Computed properties of Cs2PbClBr5 (I4mm)

This crystal was built from Cs2GeClBr5 (I4mm) by replacing Ge by Pb.

How was it computed?
Our DFT code relaxed the cell in HSE06, with our DFT code's soft PAW datasets, plane waves to 420 eV, Gaussian smearing of 0.02 eV. A copy was also relaxed with r2SCAN (our DFT code) and the machine-learned potential PET-OMAD-S+D3(BJ).

Computing times, on virtual CPUs of a shared AMD EPYC server
Method | k-points | One run
HSE06 (our DFT code) | 5×5×5 | 64 s on 6 CPUs
r2SCAN (our DFT code) | 5×5×5 | 78 s on 1 CPU
SCAN (GPAW) | 5×5×5 | not given
TASK (VASP) | 5×5×5 | not given
DD-r2SCANH (VASP) | 3×3×3 | not given
PET-OMAD-S+D3(BJ) | n/a | under 1 s on 1 CPU
One run is the wall time to compute the 9-atom cell from scratch, at fixed geometry with those k-points, plus any analysis of its bands, orbitals and charges, which differs between methods. One run of DD-r2SCANH (VASP) leaves out the run for its permittivity.

Spin-orbit coupling is left out of the properties listed below, though the crystal holds Pb. The formation energy's elemental references include the Br2 molecule.

Where are the atoms?
The crystal is tetragonal (I4mm). Its primitive cell in POSCAR format:
Cs2PbClBr5
1.0
-3.9336 3.9336 5.6192
3.9336 -3.9336 5.6192
3.9336 3.9336 -5.6192
Cl Pb Br Cs
1 1 5 2
Direct
0.0224 0.0224 0
0.2497 0.2497 0
0.4911 0.4911 0
0.4917 0.4917 0.4847
0.4917 0.007 0
0.007 0.007 0.5153
0.007 0.4917 0
0.5002 0.0002 0.5
0.0002 0.5002 0.5

What does the calculation predict?
Property | HSE06 | r2SCAN | PET-OMAD-S+D3(BJ)
Band gap (eV) | 1.62 | 0.69 | n/a
Formation energy (eV/atom) | −1.298 | −1.466 | −1.418
Volume per atom (Å³) | 38.64 | 36.93 | 32.22
Bulk modulus (GPa) | n/a | n/a | 17
Harmonic-mean electron mass (m_e) | n/a | 0.336 | n/a
Shear modulus (GPa) | n/a | n/a | 9

In HSE06 the gap is direct. The hybrid DD-r2SCANH in the program VASP disagrees on the band gap, giving 2.78 eV. TASK in the program VASP disagrees on the harmonic-mean electron mass, giving 0.583 m_e.

What is known of its stability?
At 0 K, HSE06 finds no imaginary vibration at the zone centre.